Relaxed structures: YZrP2

In YZrP2, every P atom was replaced by As or Sb. Each began in the structure of YZrP2, and the atoms and the lattice relaxed within its symmetry.

YZrP2 (R-3m), relaxed in LDA (VASP):
{"group": "R-3m", "cell": {"a": 3.781, "c": 18.765}, "sites": [["P", "6c", 0, 0, 0.2452], ["Y", "3a", 0, 0, 0], ["Zr", "3b", 0, 0, 0.5]]}

YZrP2 (R-3m), relaxed in TM (VASP):
{"group": "R-3m", "cell": {"a": 3.822, "c": 18.963}, "sites": [["P", "6c", 0, 0, 0.2451], ["Y", "3a", 0, 0, 0], ["Zr", "3b", 0, 0, 0.5]]}

YZrP2 (R-3m), relaxed in optB88-vdW (CP2K):
{"group": "R-3m", "cell": {"a": 3.857, "c": 19.095}, "sites": [["P", "6c", 0, 0, 0.2454], ["Y", "3a", 0, 0, 0], ["Zr", "3b", 0, 0, 0.5]]}

YZrAs2 (R-3m), relaxed in PBEsol (our DFT code):
{"group": "R-3m", "cell": {"a": 3.915, "c": 19.418}, "sites": [["As", "6c", 0, 0, 0.2455], ["Y", "3a", 0, 0, 0], ["Zr", "3b", 0, 0, 0.5]]}

YZrAs2 (R-3m), relaxed in LDA (VASP):
{"group": "R-3m", "cell": {"a": 3.89, "c": 19.298}, "sites": [["As", "6c", 0, 0, 0.2457], ["Y", "3a", 0, 0, 0], ["Zr", "3b", 0, 0, 0.5]]}

YZrAs2 (R-3m), relaxed in r2SCAN+SOC (our DFT code):
{"group": "R-3m", "cell": {"a": 3.962, "c": 19.621}, "sites": [["As", "6c", 0, 0, 0.2454], ["Y", "3a", 0, 0, 0], ["Zr", "3b", 0, 0, 0.5]]}

YZrAs2 (R-3m), relaxed in TM (VASP):
{"group": "R-3m", "cell": {"a": 3.931, "c": 19.502}, "sites": [["As", "6c", 0, 0, 0.2455], ["Y", "3a", 0, 0, 0], ["Zr", "3b", 0, 0, 0.5]]}

YZrAs2 (R-3m), relaxed in HSE06 (our DFT code):
{"group": "R-3m", "cell": {"a": 3.946, "c": 19.553}, "sites": [["As", "6c", 0, 0, 0.2452], ["Y", "3a", 0, 0, 0], ["Zr", "3b", 0, 0, 0.5]]}

YZrAs2 (R-3m), relaxed in optB88-vdW (CP2K):
{"group": "R-3m", "cell": {"a": 3.979, "c": 19.695}, "sites": [["As", "6c", 0, 0, 0.2458], ["Y", "3a", 0, 0, 0], ["Zr", "3b", 0, 0, 0.5]]}

YZrSb2 (R-3m), relaxed in PBEsol (our DFT code):
{"group": "R-3m", "cell": {"a": 4.172, "c": 20.771}, "sites": [["Sb", "6c", 0, 0, 0.2455], ["Y", "3a", 0, 0, 0], ["Zr", "3b", 0, 0, 0.5]]}

YZrSb2 (R-3m), relaxed in LDA (VASP):
{"group": "R-3m", "cell": {"a": 4.145, "c": 20.629}, "sites": [["Sb", "6c", 0, 0, 0.2457], ["Y", "3a", 0, 0, 0], ["Zr", "3b", 0, 0, 0.5]]}

YZrSb2 (R-3m), relaxed in r2SCAN+SOC (our DFT code):
{"group": "R-3m", "cell": {"a": 4.231, "c": 20.999}, "sites": [["Sb", "6c", 0, 0, 0.2454], ["Y", "3a", 0, 0, 0], ["Zr", "3b", 0, 0, 0.5]]}

YZrSb2 (R-3m), relaxed in TM (VASP):
{"group": "R-3m", "cell": {"a": 4.184, "c": 20.847}, "sites": [["Sb", "6c", 0, 0, 0.2454], ["Y", "3a", 0, 0, 0], ["Zr", "3b", 0, 0, 0.5]]}

YZrSb2 (R-3m), relaxed in HSE06 (our DFT code):
{"group": "R-3m", "cell": {"a": 4.208, "c": 20.924}, "sites": [["Sb", "6c", 0, 0, 0.2452], ["Y", "3a", 0, 0, 0], ["Zr", "3b", 0, 0, 0.5]]}

YZrSb2 (R-3m), relaxed in optB88-vdW (CP2K):
{"group": "R-3m", "cell": {"a": 4.253, "c": 21.086}, "sites": [["Sb", "6c", 0, 0, 0.2459], ["Y", "3a", 0, 0, 0], ["Zr", "3b", 0, 0, 0.5]]}

YZrAs2 (R-3m), held on the lattice of YZrP2, relaxed in r2SCAN (our DFT code):
{"group": "R-3m", "cell": {"a": 3.851, "c": 19.09}, "sites": [["As", "6c", 0, 0, 0.2458], ["Y", "3a", 0, 0, 0], ["Zr", "3b", 0, 0, 0.5]]}

YZrAs2 (R-3m), held on the lattice of YZrP2, relaxed in PBEsol (our DFT code):
{"group": "R-3m", "cell": {"a": 3.803, "c": 18.872}, "sites": [["As", "6c", 0, 0, 0.246], ["Y", "3a", 0, 0, 0], ["Zr", "3b", 0, 0, 0.5]]}

YZrAs2 (R-3m), held on the lattice of YZrP2, relaxed in LDA (VASP):
{"group": "R-3m", "cell": {"a": 3.781, "c": 18.766}, "sites": [["As", "6c", 0, 0, 0.2462], ["Y", "3a", 0, 0, 0], ["Zr", "3b", 0, 0, 0.5]]}

YZrAs2 (R-3m), held on the lattice of YZrP2, relaxed in r2SCAN+SOC (our DFT code):
{"group": "R-3m", "cell": {"a": 3.851, "c": 19.089}, "sites": [["As", "6c", 0, 0, 0.2458], ["Y", "3a", 0, 0, 0], ["Zr", "3b", 0, 0, 0.5]]}

YZrAs2 (R-3m), held on the lattice of YZrP2, relaxed in TM (VASP):
{"group": "R-3m", "cell": {"a": 3.822, "c": 18.963}, "sites": [["As", "6c", 0, 0, 0.246], ["Y", "3a", 0, 0, 0], ["Zr", "3b", 0, 0, 0.5]]}

YZrAs2 (R-3m), held on the lattice of YZrP2, relaxed in HSE06 (our DFT code):
{"group": "R-3m", "cell": {"a": 3.833, "c": 18.999}, "sites": [["As", "6c", 0, 0, 0.2458], ["Y", "3a", 0, 0, 0], ["Zr", "3b", 0, 0, 0.5]]}

YZrAs2 (R-3m), held on the lattice of YZrP2, relaxed in optB88-vdW (CP2K):
{"group": "R-3m", "cell": {"a": 3.857, "c": 19.094}, "sites": [["As", "6c", 0, 0, 0.2463], ["Y", "3a", 0, 0, 0], ["Zr", "3b", 0, 0, 0.5]]}
